Relaxed structures: Bi2TeI

The amount of Br in Bi2TeI was varied, by putting it in place of one Te atom in cells of 32 and 16 atoms. In each cell the atoms and the lattice relaxed.

Bi2TeI (R-3m), relaxed in PBE+D3(BJ) (Quantum ESPRESSO):
{"group": "R-3m", "cell": {"a": 4.391, "c": 52.294}, "sites": [["Bi", "6c", 0, 0, 0.3173], ["Bi", "6c", 0, 0, 0.4421], ["I", "6c", 0, 0, 0.0691], ["Te", "6c", 0, 0, 0.1921]]}

Bi2TeI (R-3m), relaxed in r2SCAN+D4 (VASP):
{"group": "R-3m", "cell": {"a": 4.392, "c": 55.593}, "sites": [["Bi", "6c", 0, 0, 0.3184], ["Bi", "6c", 0, 0, 0.4412], ["I", "6c", 0, 0, 0.0704], ["Te", "6c", 0, 0, 0.1951]]}

Bi2TeI (R-3m), relaxed in optB88-vdW (SIESTA):
{"group": "R-3m", "cell": {"a": 4.478, "c": 54.075}, "sites": [["Bi", "6c", 0, 0, 0.3177], ["Bi", "6c", 0, 0, 0.4415], ["I", "6c", 0, 0, 0.0692], ["Te", "6c", 0, 0, 0.1934]]}

Br substituting for Te in Bi2TeI (R-3m), 12.5% Br, spin-polarized, relaxed in PBE+D3(BJ) (Quantum ESPRESSO):
{"group": "R3m", "cell": {"a": 8.829, "c": 51.908}, "sites": [["Bi", "3a", 0, 0, 0.3181], ["Bi", "3a", 0, 0, 0.4421], ["Bi", "3a", 0, 0, 0.5577], ["Bi", "3a", 0, 0, 0.6832], ["Bi", "9b", 0.0012, 0.5006, 0.3176], ["Bi", "9b", 0.0015, 0.5008, 0.6831], ["Bi", "9b", 0.1667, 0.3334, 0.8915], ["Bi", "9b", 0.1711, 0.3422, 0.7749], ["Br", "3a", 0, 0, 0.8043], ["I", "3a", 0, 0, 0.0686], ["I", "3a", 0, 0, 0.9313], ["I", "9b", 0.0005, 0.5002, 0.0692], ["I", "9b", 0.1669, 0.3338, 0.2646], ["Te", "3a", 0, 0, 0.1925], ["Te", "9b", 0.0032, 0.5016, 0.8076], ["Te", "9b", 0.1674, 0.3347, 0.5257]]}

Br substituting for Te in Bi2TeI (R-3m), 12.5% Br, spin-polarized, relaxed in optB88-vdW (SIESTA):
{"group": "R3m", "cell": {"a": 9.012, "c": 53.448}, "sites": [["Bi", "3a", 0, 0, 0.3184], ["Bi", "3a", 0, 0, 0.4414], ["Bi", "3a", 0, 0, 0.5579], ["Bi", "3a", 0, 0, 0.6825], ["Bi", "9b", 0.0001, 0.5001, 0.5586], ["Bi", "9b", 0.0007, 0.5003, 0.3178], ["Bi", "9b", 0.0015, 0.5007, 0.6826], ["Bi", "9b", 0.1697, 0.3395, 0.7747], ["Br", "3a", 0, 0, 0.8045], ["I", "3a", 0, 0, 0.0693], ["I", "3a", 0, 0, 0.9312], ["I", "9b", 0.1668, 0.3336, 0.4026], ["I", "9b", 0.1669, 0.3337, 0.2644], ["Te", "3a", 0, 0, 0.1937], ["Te", "9b", 0.0027, 0.5013, 0.8064], ["Te", "9b", 0.1676, 0.3352, 0.5266]]}

Br substituting for Te in Bi2TeI (R-3m), 25% Br, spin-polarized, relaxed in PBE+D3(BJ) (Quantum ESPRESSO):
16
Lattice="-4.4581 0 0 2.2291 -3.8609 0 0 2.5739 33.9542" pbc="T T T"
Bi 0 -2.574 0.826
I 0 0 3.547
Bi -2.229 -1.287 5.586
Te 0 -2.574 7.236
Br 0 0 10.078
Bi -2.229 -1.287 11.548
I 0 -2.574 13.392
Bi 0 0 16.058
Bi -2.229 -1.287 17.706
I -2.229 1.287 20.392
Bi 0 0 22.463
Te -2.229 -1.287 24.112
Te -2.229 1.287 26.735
Bi 0 0 28.393
I -2.229 -1.287 30.426
Bi -2.229 1.287 33.137

Br substituting for Te in Bi2TeI (R-3m), 25% Br, spin-polarized, relaxed in r2SCAN+D4 (VASP):
16
Lattice="-4.4635 0 0 2.2317 -3.8655 0 0 2.577 35.8777" pbc="T T T"
Bi 0 -2.577 0.861
I 0 0 3.87
Bi -2.232 -1.288 5.917
Te 0 -2.577 7.562
Br 0 0 10.703
Bi -2.232 -1.288 12.151
I 0 -2.577 14.002
Bi 0 0 17.006
Bi -2.232 -1.288 18.641
I -2.232 1.288 21.613
Bi 0 0 23.685
Te -2.232 -1.288 25.325
Te -2.232 1.288 28.414
Bi 0 0 30.06
I -2.232 -1.288 32.106
Bi -2.232 1.288 35.107

Br substituting for Te in Bi2TeI (R-3m), 25% Br, spin-polarized, relaxed in optB88-vdW (SIESTA):
16
Lattice="-4.5476 0 0 2.2738 -3.9383 0 0 2.6255 34.9318" pbc="T T T"
Bi 0 -2.626 0.88
I 0 0 3.712
Bi -2.274 -1.313 5.787
Te 0 -2.626 7.459
Br 0 0 10.325
Bi -2.274 -1.313 11.817
I 0 -2.626 13.706
Bi 0 0 16.504
Bi -2.274 -1.313 18.161
I -2.274 1.313 20.967
Bi 0 0 23.066
Te -2.274 -1.313 24.736
Te -2.274 1.313 27.583
Bi 0 0 29.26
I -2.274 -1.313 31.33
Bi -2.274 1.313 34.161
